Relaxed structures: PtS2

Sheets with different numbers of (0001) layers were taken from layered PtS2, stacked as in the bulk. Each sheet stands free in vacuum, and its atoms and in-plane lattice relaxed.

A sheet of PtS2 (P-3m1), 1 layer, relaxed in PBE+D3(BJ) (VASP):
3
Lattice="3.5366 0 0 -1.7683 3.0628 0 0 0 15.4019" pbc="T T F"
S 1.768 1.021 6.459
Pt 0 0 7.701
S 0 2.042 8.943

A sheet of PtS2 (P-3m1), 2 layers, relaxed in PBE+D3(BJ) (VASP):
6
Lattice="3.5551 0 0 -1.7775 3.0788 0 0 0 20.0745" pbc="T T F"
S 1.778 1.026 6.408
Pt 0 0 7.649
S 0 2.053 8.859
S 1.778 1.026 11.215
Pt 0 0 12.426
S 0 2.053 13.667

A sheet of PtS2 (P-3m1), 3 layers, relaxed in PBE+D3(BJ) (VASP):
9
Lattice="3.5631 0 0 -1.7816 3.0857 0 0 0 24.7471" pbc="T T F"
S 1.782 1.029 6.414
Pt 0 0 7.651
S 0 2.057 8.856
S 1.782 1.029 11.158
Pt 0 0 12.374
S 0 2.057 13.589
S 1.782 1.029 15.891
Pt 0 0 17.096
S 0 2.057 18.333

A sheet of PtS2 (P-3m1), 5 layers, relaxed in PBE+D3(BJ) (VASP):
15
Lattice="3.5689 0 0 -1.7845 3.0908 0 0 0 34.0923" pbc="T T F"
S 1.784 1.03 6.394
Pt 0 0 7.627
S 0 2.061 8.829
S 1.784 1.03 11.135
Pt 0 0 12.348
S 0 2.061 13.559
S 1.784 1.03 15.835
Pt 0 0 17.046
S 0 2.061 18.257
S 1.784 1.03 20.533
Pt 0 0 21.744
S 0 2.061 22.957
S 1.784 1.03 25.263
Pt 0 0 26.465
S 0 2.061 27.699
